Relaxed structures: La2O2Te

Films of La2O2Te with (101) faces were cut to different thicknesses. Each has the bulk's composition, and bare surfaces. The in-plane lattice was held at the bulk's, and all atoms relaxed.

La2O2Te (I4/mmm), relaxed in PBE (Quantum ESPRESSO):
{"group": "I4/mmm", "cell": {"a": 4.143, "c": 13.21}, "sites": [["La", "4e", 0, 0, 0.3409], ["O", "4d", 0, 0.5, 0.25], ["Te", "2a", 0, 0, 0]]}

The (101) surface of La2O2Te (I4/mmm), 3.9 Å film, relaxed in PBE (Quantum ESPRESSO):
5
Lattice="7.2256 -0.0011 0 -1.1874 3.9696 0 0 0 15.6898" pbc="T T F"
O 3.987 3.355 6.822
La 5.613 1.679 6.991
Te 1.187 0.355 7.845
La 2.799 3 8.699
O 4.425 1.324 8.867

The (101) surface of La2O2Te (I4/mmm), 7.9 Å film, relaxed in PBE (Quantum ESPRESSO):
10
Lattice="7.2256 -0.0011 0 -1.1874 3.9696 0 0 0 19.6365" pbc="T T F"
La 5.698 1.704 6.769
O 4.111 3.392 6.805
Te 1.305 0.39 7.885
O 4.885 1.461 8.841
La 3.125 3.097 8.966
La 6.473 1.936 10.67
O 4.713 3.572 10.796
Te 2.255 0.675 11.751
O 5.487 1.641 12.831
La 3.9 3.329 12.868

The (101) surface of La2O2Te (I4/mmm), 11.8 Å film, relaxed in PBE (Quantum ESPRESSO):
15
Lattice="7.2256 -0.0011 0 -1.1874 3.9696 0 0 0 23.5831" pbc="T T F"
La 5.716 1.71 6.723
O 4.148 3.403 6.793
Te 1.354 0.405 7.854
O 4.931 1.475 8.811
La 3.213 3.123 9.009
La 6.584 1.969 10.534
O 4.821 3.604 10.776
Te 2.373 0.71 11.792
O 5.964 1.784 12.807
La 4.201 3.419 13.049
La 0.347 2.266 14.574
O 5.854 3.914 14.772
Te 3.393 1.015 15.729
O -0.589 1.986 16.79
La 5.07 3.679 16.86
